Crystal record: Ta2Ni3PdAu2 (I212121)

Ta2Ni3PdAu2 was built from TaPd2Cu (I4/mmm) by replacing Cu by Au, then replacing 75% of the Pd by Ni in an ordered pattern, then rearranging the Ni and Pd atoms into a pattern of space group I212121.

Structure relaxed by r2SCAN in our DFT code. Also run on that structure: the hybrid HSE06 (our DFT code). Relaxed separately: PBEsol (our DFT code).

Computing times, on virtual CPUs of a shared AMD EPYC server
Method | k-points | One run
r2SCAN (our DFT code) | 6×6×6 | 2 min on 2 CPUs
r2SCAN (VASP) | 6×6×6 | not given
PBEsol (our DFT code) | 6×6×6 | 2.8 min on 1 CPU
r2SCAN+rVV10 (our DFT code) | 6×6×6 | 2.4 min on 4 CPUs
HSE06 (our DFT code) | 6×6×6 | 96 s on 16 CPUs
HISS (our DFT code) | 6×6×6 | 1.7 min on 16 CPUs
One run is the wall time to compute the 16-atom cell from scratch, at fixed geometry with those k-points, plus any analysis of its bands, orbitals and charges, which differs between methods.

The properties listed below are for a state with no moment on Ni. HSE06 tends to make a metal's bands too wide and its moments too large, so a GGA is often nearer to measurement. The density of states is a broadened average over interpolated bands, and can be 20% or more from the value at the Fermi level itself.

The crystal is orthorhombic (I212121). Its primitive cell in extended XYZ format, in Å:
16
Lattice="3.9224 3.9085 0 -5.9654 2.0642 -3.6325 -2.043 5.9727 3.6325" pbc="T T T"
Au -3.964 3.978 -3.368
Au -2.003 5.932 -0.264
Au -5.948 6.005 0
Au 1.943 5.86 0
Ni -3.948 5.923 1.816
Ni -6.087 4.148 -1.816
Ni -0.058 5.942 1.816
Ni -1.841 3.808 -1.816
Ni -3.799 1.851 -1.816
Ni -4.129 6.105 -1.816
Pd -2.079 4.048 1.816
Pd -1.926 7.817 1.816
Ta -2.003 5.932 -3.388
Ta -3.964 3.978 -0.245
Ta -4.019 7.928 0
Ta 0.013 3.937 0

Formation energy (eV/atom): r2SCAN gives −0.193, PBEsol gives −0.248
Volume per atom (Å³): r2SCAN gives 14.26, PBEsol gives 14.07
Density of states within 0.4 eV of E_F (states/eV per atom): r2SCAN gives 0.63, HSE06 gives 0.47, PBEsol gives 0.67

It has no band gap in r2SCAN, and the states at the Fermi level are mainly Ta d and Ni d. It has none in HSE06 or HISS either.

At 0 K, PBEsol finds a vibration that is very soft or unstable. In r2SCAN another ordering, of space group Ibam, lies 8 meV/atom lower.